Trigonal Ta2NbVN4 from first principles

The starting structure is that of NbN (P6_3/mmc), with 1/2 of the Nb replaced by Ta and 1/4 of the Nb replaced by V in one ordered arrangement.

We optimised the atoms and lattice with plane-wave PBEsol, keeping the symmetry. For comparison we relaxed it with the machine-learned potential PET-MAD-S 1.6.

Computing times, on virtual CPUs of a shared Intel Xeon (Granite Rapids) server
Method | k-points | One run
PBEsol | 13×13×2 | 2 min on 2 CPUs
r2SCAN | 13×13×2 | 1.9 min on 1 CPU
PET-MAD-S 1.6 | n/a | under 1 s on 1 CPU
One run is the wall time to compute the 16-atom cell from scratch, at fixed geometry with those k-points, plus any analysis of its bands, orbitals and charges, which differs between methods.

The density of states is a broadened average over interpolated bands, and can be 20% or more from the value at the Fermi level itself.

Trigonal, P3m1 (No. 156), with a = 2.912 Å, c = 21.697 Å
N 1b (1/3, 2/3, 0.1263), 1b (1/3, 2/3, 0.9985), 1b (1/3, 2/3, 0.3698), 1b (1/3, 2/3, 0.2419), 1b (1/3, 2/3, 0.6265), 1b (1/3, 2/3, 0.4984), 1b (1/3, 2/3, 0.8830), 1b (1/3, 2/3, 0.7556)
V 1a (0, 0, 0.1833), 1a (0, 0, 0.9414)
Nb 1c (2/3, 1/3, 0.0624), 1a (0, 0, 0.6913)
Ta 1a (0, 0, 0.4339), 1c (2/3, 1/3, 0.3049), 1c (2/3, 1/3, 0.5629), 1c (2/3, 1/3, 0.8198)

At 0 K, PET-MAD-S 1.6 finds no imaginary vibration in a supercell of 64 atoms.

Property | PBEsol | PET-MAD-S 1.6
Formation energy (eV/atom) | −1.236 | −1.257
Bulk modulus (GPa) | n/a | 274
Density of states within 0.4 eV of E_F (states/eV per atom) | 0.28 | n/a